Hf4AlGaS (P-1)

This crystal was modelled from Zr4Ga2S (C2/m) by replacing Zr by Hf, then replacing 50% of the Ga by Al in an ordered pattern.

Method
r2SCAN: meta-GGA DFT (VASP), gave the structure
PBEsol: plane-wave DFT (GPAW), relaxed for itself
PET-OMAD-S: machine-learned potential, relaxed for itself

Computing times, on virtual CPUs of a shared Intel Xeon server
Method | k-points | One run
r2SCAN (VASP) | 6×5×5 | not given
r2SCAN (GPAW) | 6×5×5 | 8.7 min on 8 CPUs
PBEsol (GPAW) | 6×5×5 | 4 min on 8 CPUs
SCAN+rVV10 (VASP) | 6×5×5 | not given
PET-OMAD-S | n/a | under 1 s on 1 CPU
One run is the wall time to compute the 14-atom cell from scratch, at fixed geometry with those k-points, plus any analysis of its bands, orbitals and charges, which differs between methods.

The formation energy's elemental references include the S8 molecule. The density of states is a broadened average over interpolated bands, and can be 20% or more from the value at the Fermi level itself.

Structure
The crystal is triclinic (P-1). Its primitive cell in extended XYZ format, in Å:
14
Lattice="-5.5356 1.8315 -0.0152 -1.1224 1.8337 -6.4887 -0.0019 -7.3313 0.0014" pbc="T T T"
S 0 0 0
S -0.001 -3.666 0.001
Al -3.924 -3.678 -4.331
Al -2.736 0.012 -2.171
Ga -3.891 0.011 -4.365
Ga -2.769 -3.677 -2.138
Hf -1.6 -5.475 -4.025
Hf -1.658 -1.856 -4.037
Hf -5.001 -1.811 -2.465
Hf -5.06 1.809 -2.477
Hf -1.586 -5.494 -0.456
Hf -1.583 -1.837 -0.484
Hf -5.077 -1.83 -6.019
Hf -5.074 1.828 -6.046

Properties
Formation energy (eV/atom): r2SCAN gives −0.758, PBEsol gives −0.722, PET-OMAD-S gives −0.741
Volume per atom (Å³): r2SCAN gives 18.80, PBEsol gives 18.61, PET-OMAD-S gives 18.57
Bulk modulus (GPa): PET-OMAD-S gives 120
Density of states within 0.4 eV of E_F (states/eV per atom): r2SCAN gives 0.55, PBEsol gives 0.61

It has no band gap in r2SCAN, and the states at the Fermi level are mainly Hf d.

Stability
At 0 K, PET-OMAD-S finds no imaginary vibration in a supercell of 56 atoms. Its r2SCAN energy of mixing from Hf4Ga2S and Hf4Al2S in the C2/m structure is +6 meV/atom.